Relaxed structures: SnSi2CGe2

A uniaxial stress strained SnSi2CGe2 along [010]. Positive strain is tensile. Indices refer to the conventional cell of the ordered crystal (Imm2). The atoms and the rest of the lattice relaxed, so that the only stress is the imposed one.

SnSi2CGe2 (Imm2), +0.8% uniaxial strain along [010], relaxed in LDA (VASP):
{"group": "Imm2", "cell": {"a": 3.766, "b": 11.218, "c": 5.304}, "sites": [["C", "2b", 0, 0.5, 0.7895], ["Ge", "4d", 0, 0.1758, 0.7318], ["Si", "4d", 0, 0.3562, 0.971], ["Sn", "2a", 0, 0, 0.0549]]}

SnSi2CGe2 (Imm2), +1.6% uniaxial strain along [010], relaxed in LDA (VASP):
{"group": "Imm2", "cell": {"a": 3.767, "b": 11.307, "c": 5.285}, "sites": [["C", "2b", 0, 0.5, 0.7901], ["Ge", "4d", 0, 0.1762, 0.7323], ["Si", "4d", 0, 0.3565, 0.9707], ["Sn", "2a", 0, 0, 0.054]]}

SnSi2CGe2 (Imm2), +2.4% uniaxial strain along [010], relaxed in LDA (VASP):
{"group": "Imm2", "cell": {"a": 3.767, "b": 11.396, "c": 5.264}, "sites": [["C", "2b", 0, 0.5, 0.2093], ["Ge", "4d", 0, 0.1765, 0.2673], ["Si", "4d", 0, 0.3569, 0.0297], ["Sn", "2a", 0, 0, 0.9467]]}

SnSi2CGe2 (Imm2), +2.4% uniaxial strain along [010], other dimensions held, relaxed in LDA (VASP):
{"group": "Imm2", "cell": {"a": 3.766, "b": 11.396, "c": 5.324}, "sites": [["C", "2b", 0, 0.5, 0.209], ["Ge", "4d", 0, 0.1762, 0.2675], ["Si", "4d", 0, 0.3567, 0.0298], ["Sn", "2a", 0, 0, 0.9464]]}
